Crystal record: AsFCl2 (Cm)

The starting structure is a calculated one from the Alexandria database (agm005704871).

How was it computed?
Structure relaxed by rev-vdW-DF2 in the program Quantum ESPRESSO. Also run on that structure: the hybrid HSE06+D3(BJ) (VASP). Relaxed separately: the machine-learned potential PET-MAD-S 1.6+D3(BJ).

Computing times, on virtual CPUs of a shared AMD EPYC server
Method | k-points | One run
rev-vdW-DF2 (Quantum ESPRESSO) | 7×7×7 | 3.7 min on 2 CPUs
r2SCAN+D3(BJ) (VASP) | 7×7×7 | not given
PBE0 (VASP) | 4×4×4 | not given
HSE06+D3(BJ) (VASP) | 4×4×4 | not given
HSE06+BSE (VASP) | 7×7×7 | not given
PET-MAD-S 1.6+D3(BJ) | n/a | under 1 s on 1 CPU
One run is the wall time to compute the 4-atom cell from scratch, at fixed geometry with those k-points, plus any analysis of its bands, orbitals and charges, which differs between methods. Semilocal runs correct the energies, forces and stresses of HSE06+D3(BJ) (VASP) for a coarse k-mesh, and a single run's time leaves them out. The time of a method with +BSE in its name includes its semilocal bands and screening, but not the run whose gap it borrows.

The HSE06+D3(BJ) k-mesh is coarse, which can put its gap about 0.05 eV off.

Where are the atoms?
The crystal is monoclinic (Cm). Its primitive cell in extended XYZ format, in Å:
4
Lattice="4.4384 -0.5753 0.2529 0.3188 4.1775 0.6737 1.9705 0.9789 5.7546" pbc="T T T"
F 4.813 1.015 5.596
Cl 4.681 2.121 2.031
Cl 2.471 4.195 4.186
As 2.149 1.188 5.417

As has 2 Cl at 2.24 and 1 F at 1.82 Å.

What does the calculation predict?
Band gap (eV): rev-vdW-DF2 gives 3.53, HSE06+D3(BJ) gives 4.71
Formation energy (eV/atom): rev-vdW-DF2 gives −1.240, PET-MAD-S 1.6+D3(BJ) gives −1.323
Volume per atom (Å³): rev-vdW-DF2 gives 25.51, PET-MAD-S 1.6+D3(BJ) gives 26.21
Bulk modulus (GPa): PET-MAD-S 1.6+D3(BJ) gives 8
Harmonic-mean electron mass (m_e): rev-vdW-DF2 gives 0.952, HSE06+D3(BJ) gives 0.942
Harmonic-mean hole mass (m_e): rev-vdW-DF2 gives 1.69, HSE06+D3(BJ) gives 1.57

In rev-vdW-DF2 the gap is indirect; the valence edge is mainly Cl p; the conduction edge is mainly As p. Excitons were added by the Bethe-Salpeter equation (HSE06+BSE, in VASP), on PBEsol bands moved rigidly to the gap of HSE06+D3(BJ). In tests, such excitons' binding energies lay up to 35% above those of published calculations. The ions are held still. In a polar crystal their screening weakens the real binding, at times severalfold if it is well under 1 eV. The equation's k-mesh and limited bands can put its refractive index 5% off, or 10% near the absorption edge. HSE06's gap is often 1 to 3 eV too narrow in a wide-gap crystal, and about 1 eV in a thin film, which puts the excitons too low by as much, and an index up to 15% too high. In HSE06+BSE, the lowest direct exciton's binding energy is 1.02 eV, the lowest bright exciton's energy is 3.75 eV and the mean refractive index at 589 nm is 1.99. The binding energy counts from the smallest direct gap, and that exciton is bright.

What is known of its stability?
At 0 K, r2SCAN+D3(BJ) in the program VASP finds no imaginary vibration at the zone centre, though PET-MAD-S 1.6+D3(BJ) finds a vibration that is very soft or unstable.